Trigonal Pb4Si5Ge3 from first principles

Pb4Si5Ge3 was derived from SnGe2 (P-6m2; itself made from Ge by substitution) by replacing Sn by Pb, then replacing 62.5% of the Ge by Si in an ordered pattern.

Method
Structure relaxed by PBE in the program VASP. Relaxed separately: the machine-learned potential PET-OMat-S.

Computing times, on virtual CPUs of a shared server
Method | k-points | One run
PBE (VASP) | 9×9×2 | not given
rSCAN (GPAW) | 9×9×2 | 3 min on 8 CPUs
HSE06 (VASP) | 5×5×1 | not given
PET-OMat-S | n/a | under 1 s on 1 CPU
One run is the wall time to compute the 12-atom cell from scratch, at fixed geometry with those k-points, plus any analysis of its bands, orbitals and charges, which differs between methods.

Structure
The crystal is trigonal (P3m1). Its primitive cell in POSCAR format:
Pb4Si5Ge3
1.0
-2.1318 3.6925 0
-2.1318 -3.6925 0
0 0 21.3285
Si Ge Pb
5 3 4
Direct
0.6667 0.3333 0.1173
0.3333 0.6667 0.2655
0.6667 0.3333 0.5584
0.3333 0.6667 0.7336
0.6667 0.3333 0.882
0.6667 0.3333 0.2322
0.6667 0.3333 0.4455
0.6667 0.3333 0.7671
0.3333 0.6667 0.9287
0.3333 0.6667 0.0705
0.3333 0.6667 0.3927
0.3333 0.6667 0.6063

Stability
At 0 K, PET-OMat-S finds it unstable, with imaginary vibration at the zone centre (down to 29i cm⁻¹). In PBE it is unstable against its elements.

Properties
Method | Formation energy (eV/atom) | Volume per atom (Å³)
PBE | 0.348 | 27.98
PET-OMat-S | 0.337 | 28.15

It has no band gap in PBE.